Relaxed structures: LaCu2Ga3

Biaxial strain was applied to LaCu2Ga3 in the (10-10) plane. Positive strain is tensile. Indices refer to the conventional cell of the ordered crystal (P6/mmm). The atoms and the rest of the lattice relaxed, so that the only stress is the imposed one.

LaCu2Ga3 (P6/mmm), relaxed in optB88-vdW (VASP):
{"group": "P6/mmm", "cell": {"a": 5.456, "c": 4.132}, "sites": [["Cu", "2c", "1/3", "2/3", 0], ["Ga", "3g", 0, 0.5, 0.5], ["La", "1a", 0, 0, 0]]}

LaCu2Ga3 (P6/mmm), relaxed in TM (VASP):
{"group": "P6/mmm", "cell": {"a": 5.343, "c": 4.082}, "sites": [["Cu", "2c", "1/3", "2/3", 0], ["Ga", "3g", 0, 0.5, 0.5], ["La", "1a", 0, 0, 0]]}

LaCu2Ga3 (P6/mmm), relaxed in r2SCAN+SOC (our DFT code):
{"group": "P6/mmm", "cell": {"a": 5.4, "c": 4.102}, "sites": [["Cu", "2c", "1/3", "2/3", 0], ["Ga", "3g", 0, 0.5, 0.5], ["La", "1a", 0, 0, 0]]}

LaCu2Ga3 (P6/mmm), relaxed in HSE06 (our DFT code):
{"group": "P6/mmm", "cell": {"a": 5.425, "c": 4.154}, "sites": [["Cu", "2c", "1/3", "2/3", 0], ["Ga", "3g", 0, 0.5, 0.5], ["La", "1a", 0, 0, 0]]}

LaCu2Ga3 (P6/mmm), relaxed in HISS (our DFT code):
{"group": "P6/mmm", "cell": {"a": 5.402, "c": 4.148}, "sites": [["Cu", "2c", "1/3", "2/3", 0], ["Ga", "3g", 0, 0.5, 0.5], ["La", "1a", 0, 0, 0]]}

LaCu2Ga3 (P6/mmm), relaxed in AM05 (SIESTA):
{"group": "P6/mmm", "cell": {"a": 5.347, "c": 4.081}, "sites": [["Cu", "2c", "1/3", "2/3", 0], ["Ga", "3g", 0, 0.5, 0.5], ["La", "1a", 0, 0, 0]]}

LaCu2Ga3 (P6/mmm), -1.6% biaxial strain in the (10-10) plane, relaxed in r2SCAN (our DFT code):
{"group": "Cmmm", "cell": {"a": 5.314, "b": 9.498, "c": 4.037}, "sites": [["Cu", "4i", 0, 0.33, 0], ["Ga", "2c", 0, 0.5, 0.5], ["Ga", "4f", 0.25, 0.25, 0.5], ["La", "2a", 0, 0, 0]]}

LaCu2Ga3 (P6/mmm), -1.6% biaxial strain in the (10-10) plane, relaxed in PBEsol (our DFT code):
{"group": "Cmmm", "cell": {"a": 5.276, "b": 9.435, "c": 4.006}, "sites": [["Cu", "4i", 0, 0.3302, 0], ["Ga", "2c", 0, 0.5, 0.5], ["Ga", "4f", 0.25, 0.25, 0.5], ["La", "2a", 0, 0, 0]]}

LaCu2Ga3 (P6/mmm), -1.6% biaxial strain in the (10-10) plane, relaxed in r2SCAN+SOC (our DFT code):
{"group": "Cmmm", "cell": {"a": 5.314, "b": 9.496, "c": 4.037}, "sites": [["Cu", "4i", 0, 0.3301, 0], ["Ga", "2c", 0, 0.5, 0.5], ["Ga", "4f", 0.25, 0.25, 0.5], ["La", "2a", 0, 0, 0]]}

LaCu2Ga3 (P6/mmm), -1.6% biaxial strain in the (10-10) plane, relaxed in HSE06 (our DFT code):
{"group": "Cmmm", "cell": {"a": 5.338, "b": 9.54, "c": 4.087}, "sites": [["Cu", "4i", 0, 0.3293, 0], ["Ga", "2c", 0, 0.5, 0.5], ["Ga", "4f", 0.25, 0.25, 0.5], ["La", "2a", 0, 0, 0]]}

LaCu2Ga3 (P6/mmm), -1.6% biaxial strain in the (10-10) plane, relaxed in HISS (our DFT code):
{"group": "Cmmm", "cell": {"a": 5.315, "b": 9.497, "c": 4.081}, "sites": [["Cu", "4i", 0, 0.3291, 0], ["Ga", "2c", 0, 0.5, 0.5], ["Ga", "4f", 0.25, 0.25, 0.5], ["La", "2a", 0, 0, 0]]}

LaCu2Ga3 (P6/mmm), -1.6% biaxial strain in the (10-10) plane, relaxed in AM05 (SIESTA):
{"group": "Cmmm", "cell": {"a": 5.261, "b": 9.393, "c": 4.016}, "sites": [["Cu", "4i", 0, 0.3309, 0], ["Ga", "2c", 0, 0.5, 0.5], ["Ga", "4f", 0.25, 0.25, 0.5], ["La", "2a", 0, 0, 0]]}

LaCu2Ga3 (P6/mmm), -0.8% biaxial strain in the (10-10) plane, relaxed in r2SCAN (our DFT code):
{"group": "Cmmm", "cell": {"a": 5.357, "b": 9.422, "c": 4.07}, "sites": [["Cu", "4i", 0, 0.3317, 0], ["Ga", "2c", 0, 0.5, 0.5], ["Ga", "4f", 0.25, 0.25, 0.5], ["La", "2a", 0, 0, 0]]}

LaCu2Ga3 (P6/mmm), -0.8% biaxial strain in the (10-10) plane, relaxed in PBEsol (our DFT code):
{"group": "Cmmm", "cell": {"a": 5.319, "b": 9.359, "c": 4.038}, "sites": [["Cu", "4i", 0, 0.3317, 0], ["Ga", "2c", 0, 0.5, 0.5], ["Ga", "4f", 0.25, 0.25, 0.5], ["La", "2a", 0, 0, 0]]}

LaCu2Ga3 (P6/mmm), -0.8% biaxial strain in the (10-10) plane, relaxed in r2SCAN+SOC (our DFT code):
{"group": "Cmmm", "cell": {"a": 5.357, "b": 9.422, "c": 4.069}, "sites": [["Cu", "4i", 0, 0.3317, 0], ["Ga", "2c", 0, 0.5, 0.5], ["Ga", "4f", 0.25, 0.25, 0.5], ["La", "2a", 0, 0, 0]]}

LaCu2Ga3 (P6/mmm), -0.8% biaxial strain in the (10-10) plane, relaxed in HSE06 (our DFT code):
{"group": "Cmmm", "cell": {"a": 5.381, "b": 9.467, "c": 4.121}, "sites": [["Cu", "4i", 0, 0.3314, 0], ["Ga", "2c", 0, 0.5, 0.5], ["Ga", "4f", 0.25, 0.25, 0.5], ["La", "2a", 0, 0, 0]]}

LaCu2Ga3 (P6/mmm), -0.8% biaxial strain in the (10-10) plane, relaxed in HISS (our DFT code):
{"group": "Cmmm", "cell": {"a": 5.358, "b": 9.422, "c": 4.115}, "sites": [["Cu", "4i", 0, 0.3314, 0], ["Ga", "2c", 0, 0.5, 0.5], ["Ga", "4f", 0.25, 0.25, 0.5], ["La", "2a", 0, 0, 0]]}

LaCu2Ga3 (P6/mmm), -0.8% biaxial strain in the (10-10) plane, relaxed in AM05 (SIESTA):
{"group": "Cmmm", "cell": {"a": 5.303, "b": 9.327, "c": 4.048}, "sites": [["Cu", "4i", 0, 0.3322, 0], ["Ga", "2c", 0, 0.5, 0.5], ["Ga", "4f", 0.25, 0.25, 0.5], ["La", "2a", 0, 0, 0]]}

LaCu2Ga3 (P6/mmm), +0.8% biaxial strain in the (10-10) plane, relaxed in r2SCAN (our DFT code):
{"group": "Cmmm", "cell": {"a": 5.444, "b": 9.296, "c": 4.136}, "sites": [["Cu", "4i", 0, 0.3349, 0], ["Ga", "2c", 0, 0.5, 0.5], ["Ga", "4f", 0.25, 0.25, 0.5], ["La", "2a", 0, 0, 0]]}

LaCu2Ga3 (P6/mmm), +0.8% biaxial strain in the (10-10) plane, relaxed in PBEsol (our DFT code):
{"group": "Cmmm", "cell": {"a": 5.405, "b": 9.226, "c": 4.103}, "sites": [["Cu", "4i", 0, 0.3348, 0], ["Ga", "2c", 0, 0.5, 0.5], ["Ga", "4f", 0.25, 0.25, 0.5], ["La", "2a", 0, 0, 0]]}

LaCu2Ga3 (P6/mmm), +0.8% biaxial strain in the (10-10) plane, relaxed in r2SCAN+SOC (our DFT code):
{"group": "Cmmm", "cell": {"a": 5.444, "b": 9.294, "c": 4.135}, "sites": [["Cu", "4i", 0, 0.3349, 0], ["Ga", "2c", 0, 0.5, 0.5], ["Ga", "4f", 0.25, 0.25, 0.5], ["La", "2a", 0, 0, 0]]}

LaCu2Ga3 (P6/mmm), +0.8% biaxial strain in the (10-10) plane, relaxed in HSE06 (our DFT code):
{"group": "Cmmm", "cell": {"a": 5.468, "b": 9.336, "c": 4.187}, "sites": [["Cu", "4i", 0, 0.335, 0], ["Ga", "2c", 0, 0.5, 0.5], ["Ga", "4f", 0.25, 0.25, 0.5], ["La", "2a", 0, 0, 0]]}

LaCu2Ga3 (P6/mmm), +0.8% biaxial strain in the (10-10) plane, relaxed in HISS (our DFT code):
{"group": "Cmmm", "cell": {"a": 5.445, "b": 9.3, "c": 4.181}, "sites": [["Cu", "4i", 0, 0.335, 0], ["Ga", "2c", 0, 0.5, 0.5], ["Ga", "4f", 0.25, 0.25, 0.5], ["La", "2a", 0, 0, 0]]}

LaCu2Ga3 (P6/mmm), +0.8% biaxial strain in the (10-10) plane, relaxed in AM05 (SIESTA):
{"group": "Cmmm", "cell": {"a": 5.389, "b": 9.206, "c": 4.114}, "sites": [["Cu", "4i", 0, 0.3349, 0], ["Ga", "2c", 0, 0.5, 0.5], ["Ga", "4f", 0.25, 0.25, 0.5], ["La", "2a", 0, 0, 0]]}

LaCu2Ga3 (P6/mmm), +1.6% biaxial strain in the (10-10) plane, relaxed in r2SCAN (our DFT code):
{"group": "Cmmm", "cell": {"a": 5.487, "b": 9.244, "c": 4.168}, "sites": [["Cu", "4i", 0, 0.3363, 0], ["Ga", "2c", 0, 0.5, 0.5], ["Ga", "4f", 0.25, 0.25, 0.5], ["La", "2a", 0, 0, 0]]}

LaCu2Ga3 (P6/mmm), +1.6% biaxial strain in the (10-10) plane, relaxed in PBEsol (our DFT code):
{"group": "Cmmm", "cell": {"a": 5.448, "b": 9.171, "c": 4.136}, "sites": [["Cu", "4i", 0, 0.3362, 0], ["Ga", "2c", 0, 0.5, 0.5], ["Ga", "4f", 0.25, 0.25, 0.5], ["La", "2a", 0, 0, 0]]}

LaCu2Ga3 (P6/mmm), +1.6% biaxial strain in the (10-10) plane, relaxed in optB88-vdW (VASP):
{"group": "Cmmm", "cell": {"a": 5.543, "b": 9.326, "c": 4.199}, "sites": [["Cu", "4i", 0, 0.3364, 0], ["Ga", "2c", 0, 0.5, 0.5], ["Ga", "4f", 0.25, 0.25, 0.5], ["La", "2a", 0, 0, 0]]}

LaCu2Ga3 (P6/mmm), +1.6% biaxial strain in the (10-10) plane, relaxed in TM (VASP):
{"group": "Cmmm", "cell": {"a": 5.429, "b": 9.15, "c": 4.146}, "sites": [["Cu", "4i", 0, 0.3345, 0], ["Ga", "2c", 0, 0.5, 0.5], ["Ga", "4f", 0.25, 0.25, 0.5], ["La", "2a", 0, 0, 0]]}

LaCu2Ga3 (P6/mmm), +1.6% biaxial strain in the (10-10) plane, relaxed in r2SCAN+SOC (our DFT code):
{"group": "Cmmm", "cell": {"a": 5.487, "b": 9.241, "c": 4.168}, "sites": [["Cu", "4i", 0, 0.3363, 0], ["Ga", "2c", 0, 0.5, 0.5], ["Ga", "4f", 0.25, 0.25, 0.5], ["La", "2a", 0, 0, 0]]}

LaCu2Ga3 (P6/mmm), +1.6% biaxial strain in the (10-10) plane, relaxed in HSE06 (our DFT code):
{"group": "Cmmm", "cell": {"a": 5.511, "b": 9.282, "c": 4.22}, "sites": [["Cu", "4i", 0, 0.3366, 0], ["Ga", "2c", 0, 0.5, 0.5], ["Ga", "4f", 0.25, 0.25, 0.5], ["La", "2a", 0, 0, 0]]}

LaCu2Ga3 (P6/mmm), +1.6% biaxial strain in the (10-10) plane, relaxed in HISS (our DFT code):
{"group": "Cmmm", "cell": {"a": 5.488, "b": 9.249, "c": 4.214}, "sites": [["Cu", "4i", 0, 0.3366, 0], ["Ga", "2c", 0, 0.5, 0.5], ["Ga", "4f", 0.25, 0.25, 0.5], ["La", "2a", 0, 0, 0]]}

LaCu2Ga3 (P6/mmm), +1.6% biaxial strain in the (10-10) plane, relaxed in AM05 (SIESTA):
{"group": "Cmmm", "cell": {"a": 5.432, "b": 9.156, "c": 4.146}, "sites": [["Cu", "4i", 0, 0.3361, 0], ["Ga", "2c", 0, 0.5, 0.5], ["Ga", "4f", 0.25, 0.25, 0.5], ["La", "2a", 0, 0, 0]]}

LaCu2Ga3 (P6/mmm), +1.6% biaxial strain in the (10-10) plane, other dimensions held, relaxed in r2SCAN (our DFT code):
{"group": "Cmmm", "cell": {"a": 5.487, "b": 9.354, "c": 4.168}, "sites": [["Cu", "4i", 0, 0.3352, 0], ["Ga", "2c", 0, 0.5, 0.5], ["Ga", "4f", 0.25, 0.25, 0.5], ["La", "2a", 0, 0, 0]]}

LaCu2Ga3 (P6/mmm), +1.6% biaxial strain in the (10-10) plane, other dimensions held, relaxed in PBEsol (our DFT code):
{"group": "Cmmm", "cell": {"a": 5.448, "b": 9.287, "c": 4.136}, "sites": [["Cu", "4i", 0, 0.3351, 0], ["Ga", "2c", 0, 0.5, 0.5], ["Ga", "4f", 0.25, 0.25, 0.5], ["La", "2a", 0, 0, 0]]}

LaCu2Ga3 (P6/mmm), +1.6% biaxial strain in the (10-10) plane, other dimensions held, relaxed in r2SCAN+SOC (our DFT code):
{"group": "Cmmm", "cell": {"a": 5.487, "b": 9.354, "c": 4.168}, "sites": [["Cu", "4i", 0, 0.3352, 0], ["Ga", "2c", 0, 0.5, 0.5], ["Ga", "4f", 0.25, 0.25, 0.5], ["La", "2a", 0, 0, 0]]}

LaCu2Ga3 (P6/mmm), +1.6% biaxial strain in the (10-10) plane, other dimensions held, relaxed in HSE06 (our DFT code):
{"group": "Cmmm", "cell": {"a": 5.511, "b": 9.396, "c": 4.22}, "sites": [["Cu", "4i", 0, 0.3352, 0], ["Ga", "2c", 0, 0.5, 0.5], ["Ga", "4f", 0.25, 0.25, 0.5], ["La", "2a", 0, 0, 0]]}

LaCu2Ga3 (P6/mmm), +1.6% biaxial strain in the (10-10) plane, other dimensions held, relaxed in HISS (our DFT code):
{"group": "Cmmm", "cell": {"a": 5.488, "b": 9.356, "c": 4.214}, "sites": [["Cu", "4i", 0, 0.3352, 0], ["Ga", "2c", 0, 0.5, 0.5], ["Ga", "4f", 0.25, 0.25, 0.5], ["La", "2a", 0, 0, 0]]}

LaCu2Ga3 (P6/mmm), +1.6% biaxial strain in the (10-10) plane, other dimensions held, relaxed in AM05 (SIESTA):
{"group": "Cmmm", "cell": {"a": 5.432, "b": 9.26, "c": 4.146}, "sites": [["Cu", "4i", 0, 0.3352, 0], ["Ga", "2c", 0, 0.5, 0.5], ["Ga", "4f", 0.25, 0.25, 0.5], ["La", "2a", 0, 0, 0]]}
